Crystal record: Ba3Fe2O5Se (P4/mmm)

This crystal was built from Ba3Fe2O5Te (P4/mmm) by replacing Te by Se.

Method
The geometry is from PBEsol (VASP, 520 eV cutoff) under symmetry constraints. Single-point runs followed with r2SCAN+rVV10 (VASP) and PBE (Quantum ESPRESSO). Values from the machine-learned potential MACE-MPA-0 follow a separate relaxation.

Computing times, on virtual CPUs of a shared server
Method | k-points | One run
PBEsol (VASP) | 9×9×3 | not given
PBE (Quantum ESPRESSO) | 9×9×3 | 6 min on 8 CPUs
r2SCAN+rVV10 (VASP) | 9×9×3 | not given
MACE-MPA-0 | n/a | under 1 s on 1 CPU
One run is the wall time to compute the 11-atom cell from scratch, at fixed geometry with those k-points, plus any analysis of its bands, orbitals and charges, which differs between methods.

The density of states is a broadened average over interpolated bands, and can be 20% or more from the value at the Fermi level itself. The spins were started parallel, and another order may lie lower.

Structure
The crystal is tetragonal (P4/mmm). Its primitive cell in fractional coordinates:
a, b, c = 3.946, 3.946, 11.642 Å; α, β, γ = 90°, 90°, 90°
O 0.5 0 0.8168
O 0 0.5 0.8168
O 0.5 0 0.1832
O 0 0.5 0.1832
O 0.5 0.5 0
Fe 0.5 0.5 0.836
Fe 0.5 0.5 0.164
Se 0.5 0.5 0.5
Ba 0 0 0
Ba 0 0 0.6605
Ba 0 0 0.3395

Stability
At 0 K, MACE-MPA-0 finds no imaginary vibration in a supercell of 44 atoms.

Properties
Property | Method and value
Formation energy (eV/atom) | PBEsol gives −1.996
Spin moment per atom (μB) | PBEsol gives 0.71, r2SCAN+rVV10 gives 0.84, PBE gives 0.76
Volume per atom (Å³) | PBEsol gives 16.48, MACE-MPA-0 gives 17.73
Bulk modulus (GPa) | MACE-MPA-0 gives 83
Density of states within 0.4 eV of E_F (states/eV per atom) | PBEsol gives 0.40, r2SCAN+rVV10 gives 0.20, PBE gives 0.34

It has no band gap in PBEsol, and the states at the Fermi level are mainly Fe d.